Cubic Lu3ZrTe4 from first principles

Lu3ZrTe4 was derived from ScS (Fm-3m) by replacing 75% of the Sc by Lu in an ordered pattern, then replacing Sc by Zr, then replacing S by Te.

r2SCAN: meta-GGA DFT (our DFT code), gave the structure
PBE: plane-wave DFT (VASP), relaxed for itself
PET-OMAD-S: machine-learned potential, relaxed for itself
PBEsol: plane-wave DFT (our DFT code), relaxed for itself

Computing times, on virtual CPUs of a shared Intel Xeon (Granite Rapids) server
Method | k-points | One run
r2SCAN (our DFT code) | 7×7×7 | 2.2 min on 1 CPU
r2SCAN (VASP) | 7×7×7 | not given
PBE (VASP) | 7×7×7 | not given
PBEsol (our DFT code) | 7×7×7 | 20 s on 1 CPU
r2SCAN+rVV10 (VASP) | 7×7×7 | not given
PET-OMAD-S | n/a | under 1 s on 1 CPU
One run is the wall time to compute the 8-atom cell from scratch, at fixed geometry with those k-points, plus any analysis of its bands, orbitals and charges, which differs between methods.

A machine-learned potential finds that this structure, once disturbed, distorts and gains at least 115 meV per atom. The density of states is a broadened average over interpolated bands, and can be 20% or more from the value at the Fermi level itself.

Formation energy (eV/atom): r2SCAN gives −1.085, PBE gives −0.898, PET-OMAD-S gives −0.881, PBEsol gives −0.964
Volume per atom (Å³): r2SCAN gives 26.81, PBE gives 27.13, PET-OMAD-S gives 26.35, PBEsol gives 25.83
Density of states at E_F (states/eV per atom): r2SCAN gives 0.78, PBE gives 0.84, PBEsol gives 0.78

It has no band gap in r2SCAN, and the states at the Fermi level are mainly Zr d and Lu d.

At 0 K, PET-OMAD-S finds it unstable against strain.

The crystal is cubic (Pm-3m). Its primitive cell in POSCAR format:
Lu3ZrTe4
1.0
5.9858 0 0
0 5.9858 0
0 0 5.9858
Te Lu Zr
4 3 1
Direct
0 0 0
0.5 0.5 0
0.5 0 0.5
0 0.5 0.5
0.5 0.5 0.5
0 0 0.5
0 0.5 0
0.5 0 0